Crystal record: GeH3BCl5NSi (P21/m)

This crystal was built from CH3BCl5NSi (P21/m) by replacing C by Ge.

Method
r2SCAN+D3(BJ): meta-GGA DFT (our DFT code), gave the structure
HSE06+D3(BJ): hybrid DFT (our DFT code), at the r2SCAN+D3(BJ) geometry
rVV10: plane-wave DFT (our DFT code), relaxed for itself

Computing times, on virtual CPUs of a shared AMD EPYC server
Method | k-points | One run
r2SCAN+D3(BJ) (our DFT code) | 3×3×2 | 81 s on 1 CPU
r2SCAN+D3(BJ) (VASP) | 3×3×2 | not given
rVV10 (our DFT code) | 3×3×2 | 42 s on 1 CPU
r2SCAN+rVV10 (our DFT code) | 3×3×2 | 99 s on 8 CPUs
B3LYP (our DFT code) | 2×2×1 | 71 s on 1 CPU
HSE06+D3(BJ) (our DFT code) | 3×3×2 | 1.7 min on 2 CPUs
One run is the wall time to compute the 24-atom cell from scratch, at fixed geometry with those k-points, plus any analysis of its bands, orbitals and charges, which differs between methods. Semilocal runs correct the energies, forces and stresses of HSE06+D3(BJ) (our DFT code) for a coarse k-mesh, and a single run's time leaves them out.

The HSE06+D3(BJ) k-mesh is coarse, which can put its gap about 0.05 eV off.

Structure
The crystal is monoclinic, P21/m (No. 11), with a = 7.511 Å, b = 6.884 Å, c = 9.208 Å, β = 92.6°. Its sites are H 2e (0.281, 3/4, 0.082), 4f (0.244, 0.566, 0.315); B 2e (0.382, 1/4, 0.567); Ge 2e (0.309, 3/4, 0.245); N 2e (0.437, 1/4, 0.715); Si 2e (0.284, 1/4, 0.847); Cl 2e (0.399, 1/4, 0.052), 4f (0.127, 0.009, 0.834), 2e (0.156, 1/4, 0.505), 2e (0.539, 1/4, 0.428).

Stability
At 0 K, rVV10 finds a vibration that is very soft or unstable.

Properties
Property | r2SCAN+D3(BJ) | HSE06+D3(BJ) | rVV10
Band gap (eV) | 5.38 | 6.23 | 4.74
Formation energy (eV/atom) | −0.848 | n/a | −0.787
Volume per atom (Å³) | 19.82 | n/a | 19.47
Harmonic-mean electron mass (m_e) | 2.441 | 2.403 | 2.296
Harmonic-mean hole mass (m_e) | 2.58 | 2.47 | 2.37
Highest TO phonon at Γ (cm⁻¹) | n/a | n/a | 2166

In r2SCAN+D3(BJ) the gap is indirect; the valence edge is mainly Cl p and N p; the conduction edge is mainly B p. Local-orbital LDA in the program CP2K disagrees on the volume per atom, giving 17.89 Å³.